Monoclinic Co8Rh3 from first principles

Co8Rh3 was derived from Co8Pt3 (C2/m) by replacing Pt by Rh.

Structure relaxed by PBEsol in the program VASP. Also run on that structure: r2SCAN (VASP) and BEEF-vdW (VASP). Relaxed separately: the machine-learned potential SevenNet-0.

Computing times, on virtual CPUs of a shared AMD EPYC server
Method | k-points | One run
PBEsol (VASP) | 10×10×4 | not given
BEEF-vdW (VASP) | 10×10×4 | not given
r2SCAN (VASP) | 10×10×4 | not given
SevenNet-0 | n/a | under 1 s on 1 CPU
PBEsol+DMFT (w2dynamics) | 10×10×4 | 23 min on 16 CPUs
One run is the wall time to compute the 11-atom cell from scratch, at fixed geometry with those k-points, plus any analysis of its bands, orbitals and charges, which differs between methods. DMFT's k-points and times are for primitive cells, which can have fewer atoms, and one run covers its bands and all the iterations of its loop.

BEEF-vdW is a GGA with nonlocal correlation for dispersion forces, fitted with surface chemistry in mind. The density of states is a broadened average over interpolated bands, and can be 20% or more from the value at the Fermi level itself. The spins were started parallel, and another order may lie lower.

Formation energy (eV/atom): PBEsol gives 0.072, SevenNet-0 gives 0.011
Spin moment per atom (μB): PBEsol gives 1.36, r2SCAN gives 1.65, BEEF-vdW gives 1.45
Volume per atom (Å³): PBEsol gives 11.41, SevenNet-0 gives 11.74
Bulk modulus (GPa): SevenNet-0 gives 204
Density of states within 0.4 eV of E_F (states/eV per atom): PBEsol gives 1.45, r2SCAN gives 0.82, BEEF-vdW gives 1.30

It has no band gap in PBEsol, and the states at the Fermi level are mainly Co d and Rh d. In Quantum ESPRESSO, PBEsol gives a density of states within 0.4 eV of E_F of 1.31 states/eV per atom. Dynamical mean-field theory (PBEsol+DMFT in w2dynamics; U = 7.3 eV and J = 0.88 eV on Co d; U = 4.5 eV and J = 0.67 eV on Rh d) describes the paramagnet at 600 K. Such results depend on U and J. The paramagnet is a Fermi liquid. It has a mass enhancement of 2.0 and unscreened d moments of up to 0.7 μB.

At 0 K, SevenNet-0 finds no imaginary vibration in a supercell of 44 atoms. In PBEsol it is unstable against its elements.

{"space_group": "C2/m (No. 12)", "abc_angstrom": [8.028, 3.554, 9.114], "angles": [90, 105.08, 90], "sites": [["Co", "4i", 0.1827, 0, 0.2718], ["Co", "4i", 0.7276, 0, 0.0897], ["Co", "4i", 0.3593, 0, 0.5468], ["Co", "4i", 0.4551, 0, 0.1813], ["Rh", "2a", 0, 0, 0], ["Rh", "4i", 0.0918, 0, 0.6404]]}